Relaxed structures: SrAg3Ga2

In SrAg3Ga2, a fraction x of the Ga atoms was replaced by Al. Every composition used one cell of 12 atoms with 4 of these sites, and the atoms and the lattice relaxed.

SrAg3Ga2 (P6/mmm), relaxed in SCAN+rVV10 (VASP):
{"group": "P6/mmm", "cell": {"a": 5.738, "c": 4.26}, "sites": [["Ag", "3g", 0, 0.5, 0.5], ["Ga", "2c", "1/3", "2/3", 0], ["Sr", "1a", 0, 0, 0]]}

SrAg3Ga2 (P6/mmm), relaxed in r2SCAN+SOC (our DFT code):
{"group": "P6/mmm", "cell": {"a": 5.784, "c": 4.305}, "sites": [["Ag", "3g", 0, 0.5, 0.5], ["Ga", "2c", "1/3", "2/3", 0], ["Sr", "1a", 0, 0, 0]]}

SrAg3Ga2 (P6/mmm), relaxed in HSE06 (our DFT code):
{"group": "P6/mmm", "cell": {"a": 5.823, "c": 4.351}, "sites": [["Ag", "3g", 0, 0.5, 0.5], ["Ga", "2c", "1/3", "2/3", 0], ["Sr", "1a", 0, 0, 0]]}

Sr2Ag6AlGa3 (P-6m2), relaxed in SCAN+rVV10 (VASP):
{"group": "P-6m2", "cell": {"a": 5.745, "c": 8.465}, "sites": [["Ag", "6n", 0.1661, 0.3323, 0.2467], ["Al", "1a", 0, 0, 0], ["Ga", "1b", 0, 0, 0.5], ["Ga", "1c", "1/3", "2/3", 0], ["Ga", "1d", "1/3", "2/3", 0.5], ["Sr", "1e", "2/3", "1/3", 0], ["Sr", "1f", "2/3", "1/3", 0.5]]}

Sr2Ag6AlGa3 (P-6m2), relaxed in HSE06 (our DFT code):
{"group": "P-6m2", "cell": {"a": 5.819, "c": 8.668}, "sites": [["Ag", "6n", 0.1662, 0.3325, 0.2486], ["Al", "1a", 0, 0, 0], ["Ga", "1b", 0, 0, 0.5], ["Ga", "1c", "1/3", "2/3", 0], ["Ga", "1d", "1/3", "2/3", 0.5], ["Sr", "1e", "2/3", "1/3", 0], ["Sr", "1f", "2/3", "1/3", 0.5]]}

SrAg3AlGa (P63/mmc), relaxed in PBEsol (our DFT code):
{"group": "P6_3/mmc", "cell": {"a": 5.732, "c": 8.495}, "sites": [["Ag", "6g", 0, 0.5, 0], ["Al", "2d", "1/3", "2/3", 0.75], ["Ga", "2c", "1/3", "2/3", 0.25], ["Sr", "2b", 0, 0, 0.25]]}

SrAg3AlGa (P63/mmc), relaxed in SCAN+rVV10 (VASP):
{"group": "P6_3/mmc", "cell": {"a": 5.749, "c": 8.442}, "sites": [["Ag", "6g", 0, 0.5, 0], ["Al", "2d", "1/3", "2/3", 0.75], ["Ga", "2c", "1/3", "2/3", 0.25], ["Sr", "2b", 0, 0, 0.25]]}

SrAg3AlGa (P63/mmc), relaxed in r2SCAN+SOC (our DFT code):
{"group": "P6_3/mmc", "cell": {"a": 5.785, "c": 8.565}, "sites": [["Ag", "6g", 0, 0.5, 0], ["Al", "2d", "1/3", "2/3", 0.75], ["Ga", "2c", "1/3", "2/3", 0.25], ["Sr", "2b", 0, 0, 0.25]]}

SrAg3AlGa (P63/mmc), relaxed in HSE06 (our DFT code):
{"group": "P6_3/mmc", "cell": {"a": 5.817, "c": 8.645}, "sites": [["Ag", "6g", 0, 0.5, 0], ["Al", "2d", "1/3", "2/3", 0.75], ["Ga", "2c", "1/3", "2/3", 0.25], ["Sr", "2b", 0, 0, 0.25]]}

Sr2Ag6Al3Ga (P-6m2), relaxed in PBEsol (our DFT code):
{"group": "P-6m2", "cell": {"a": 5.737, "c": 8.475}, "sites": [["Ag", "6n", 0.0006, 0.5003, 0.2509], ["Al", "1c", "1/3", "2/3", 0], ["Al", "1d", "1/3", "2/3", 0.5], ["Al", "1f", "2/3", "1/3", 0.5], ["Ga", "1e", "2/3", "1/3", 0], ["Sr", "1a", 0, 0, 0], ["Sr", "1b", 0, 0, 0.5]]}

Sr2Ag6Al3Ga (P-6m2), relaxed in SCAN+rVV10 (VASP):
{"group": "P-6m2", "cell": {"a": 5.766, "c": 8.383}, "sites": [["Ag", "6n", 0.001, 0.5005, 0.2533], ["Al", "1c", "1/3", "2/3", 0], ["Al", "1d", "1/3", "2/3", 0.5], ["Al", "1f", "2/3", "1/3", 0.5], ["Ga", "1e", "2/3", "1/3", 0], ["Sr", "1a", 0, 0, 0], ["Sr", "1b", 0, 0, 0.5]]}

Sr2Ag6Al3Ga (P-6m2), relaxed in HSE06 (our DFT code):
{"group": "P-6m2", "cell": {"a": 5.817, "c": 8.62}, "sites": [["Ag", "6n", 0.0008, 0.5004, 0.2512], ["Al", "1c", "1/3", "2/3", 0], ["Al", "1d", "1/3", "2/3", 0.5], ["Al", "1f", "2/3", "1/3", 0.5], ["Ga", "1e", "2/3", "1/3", 0], ["Sr", "1a", 0, 0, 0], ["Sr", "1b", 0, 0, 0.5]]}

SrAg3Al2 (P6/mmm), relaxed in SCAN+rVV10 (VASP):
{"group": "P6/mmm", "cell": {"a": 5.79, "c": 4.149}, "sites": [["Ag", "3g", 0, 0.5, 0.5], ["Al", "2c", "1/3", "2/3", 0], ["Sr", "1a", 0, 0, 0]]}
